Computed properties of Al7GaTe3Se3S2 (Pm)

Al7GaTe3Se3S2 was derived from In8Te3Se3S2 (Pm; itself made from InSe by substitution) by replacing In by Ga, then replacing 87.5% of the Ga by Al in an ordered pattern.

We optimised the atoms and lattice with plane-wave r2SCAN+D3(BJ) in VASP, keeping the symmetry. We then ran the hybrid HSE06@PBE (GPAW) on the result. For comparison we relaxed it with PBE+D3(BJ) (GPAW).

Computing times, on virtual CPUs of a shared server
Method | k-points | One run
r2SCAN+D3(BJ) (VASP) | 4×7×2 | not given
r2SCAN+D3(BJ) (GPAW) | 4×7×2 | 3.1 min on 8 CPUs
PBE+D3(BJ) (GPAW) | 4×7×2 | 3.2 min on 2 CPUs
r2SCAN (GPAW) | 4×7×2 | 7.1 min on 2 CPUs
HSE06@PBE (GPAW) | 2×4×1 | 52 s on 4 CPUs
One run is the wall time to compute the 16-atom cell from scratch, at fixed geometry with those k-points, plus any analysis of its bands, orbitals and charges, which differs between methods.

Spin-orbit coupling is left out of the properties listed below, though the crystal holds Te. The formation energy's elemental references include the S8 molecule.

The crystal is monoclinic (Pm). Its primitive cell in extended XYZ format, in Å:
16
Lattice="6.6106 0 -0.0161 0 3.8257 0 -0.2125 0 16.6461" pbc="T T T"
S 1.171 0 2.351
S 5.336 0 6.017
Se 2.023 1.913 10.591
Se 4.486 1.913 2.512
Se 5.353 0 10.666
Al 6.399 1.913 9.495
Al 6.327 1.913 6.931
Al 2.043 1.913 15.512
Al 2.235 1.913 1.43
Al 3.17 0 9.565
Al 5.365 0 15.501
Al 5.617 0 1.416
Ga 3.216 0 7.084
Te 0.952 0 14.119
Te 2.056 1.913 5.696
Te 4.25 1.913 14.13

Property | r2SCAN+D3(BJ) | HSE06@PBE | PBE+D3(BJ)
Band gap (eV) | 1.34 | 1.64 | 0.93
Formation energy (eV/atom) | −0.677 | n/a | −0.540
Volume per atom (Å³) | 26.31 | n/a | 25.83
Harmonic-mean electron mass (m_e) | 0.577 | n/a | 0.596

In r2SCAN+D3(BJ) the gap is direct; the valence edge is mainly Te p.

At 0 K, the machine-learned potential PET-OMAD-S+D3(BJ) finds no imaginary vibration in a supercell of 64 atoms. Its r2SCAN+D3(BJ) energy of mixing from Ga8Te3Se3S2 and Al8Te3Se3S2 in the Pm structure is −7 meV/atom.